Relaxed structures: Ga4Sb3As

Superlattices of Ga4Sb3As and In4Sb3As were built with (100) interfaces. Each has n planes of Ga and then n of In, and n was varied. Indices refer to the conventional cell of the ordered crystal (Cm). On the hexagonal axes of the simpler crystal in which Sb and As aren't told apart, (100) is of the type {0001}. Each stands free: its atoms and lattice relaxed, so the two kinds of layer share one in-plane lattice. The two pure crystals are given unstrained, in the same structure.

In4Sb3As (Cm), relaxed in PBE (VASP) (doubtful):
{"group": "Cm", "cell": {"a": 17.103, "b": 4.609, "c": 7.966, "beta": 117.73}, "sites": [["As", "2a", 0.3125, 0, 0.6469], ["In", "2a", 0.0006, 0, 0.3324], ["In", "2a", 0.2506, 0, 0.9055], ["In", "2a", 0.2565, 0.5, 0.4339], ["In", "2a", 0.4925, 0, 0.8282], ["Sb", "2a", 0.0603, 0, 0.7285], ["Sb", "2a", 0.0663, 0.5, 0.2327], ["Sb", "2a", 0.3127, 0.5, 0.1439]]}
